Crystal record: Pb2CdBi2 (I4/mmm)

Pb2CdBi2 was derived from Sn2HgBi2 (I4/mmm) by replacing Hg by Cd, then replacing Sn by Pb.

PBEsol: plane-wave DFT (VASP), gave the structure
HSE06: hybrid DFT (our DFT code), relaxed for itself
PET-OMAD-S: machine-learned potential, relaxed for itself
r2SCAN: meta-GGA DFT (our DFT code), relaxed for itself

Computing times, on virtual CPUs of a shared AMD EPYC server
Method | k-points | One run
PBEsol (VASP) | 9×9×9 | not given
r2SCAN (our DFT code) | 9×9×9 | 40 s on 1 CPU
HSE06 (our DFT code) | 7×7×7 | 50 s on 8 CPUs
PET-OMAD-S | n/a | under 1 s on 1 CPU
One run is the wall time to compute the 5-atom cell from scratch, at fixed geometry with those k-points, plus any analysis of its bands, orbitals and charges, which differs between methods.

The cell's proportions changed by 45% as it relaxed. A machine-learned potential finds that this structure, once disturbed, distorts and gains at least 84 meV per atom. HSE06 tends to make a metal's bands too wide and its moments too large, so a GGA is often nearer to measurement. The density of states is a broadened average over interpolated bands, and can be 20% or more from the value at the Fermi level itself.

Method | Formation energy (eV/atom) | Volume per atom (Å³) | Density of states at E_F (states/eV per atom) | Highest phonon at Γ (cm⁻¹)
PBEsol | 0.217 | 34.74 | 0.40 | n/a
HSE06 | 0.177 | 37.08 | 0.35 | 98
PET-OMAD-S | 0.196 | 35.10 | n/a | 103
r2SCAN | 0.179 | 37.50 | 0.37 | 97

It has no band gap in PBEsol, and the states at the Fermi level are mainly Bi p and Pb p. It has none in HSE06 either. PBEsol+SOC in our DFT code has no result, as it relaxes the crystal to another structure.

At 0 K, PBEsol in our DFT code finds it unstable against strain. In PBEsol it is unstable against its elements.

The crystal is tetragonal (I4/mmm). Its primitive cell in extended XYZ format, in Å:
5
Lattice="0 -4.927 0 -4.927 0 0 2.4635 -2.4635 -7.1553" pbc="T T T"
Pb -2.463 -4.927 -3.578
Pb 0 -2.463 -3.578
Cd 0 0 0
Bi -2.463 -2.463 -1.572
Bi 0 -4.927 -5.584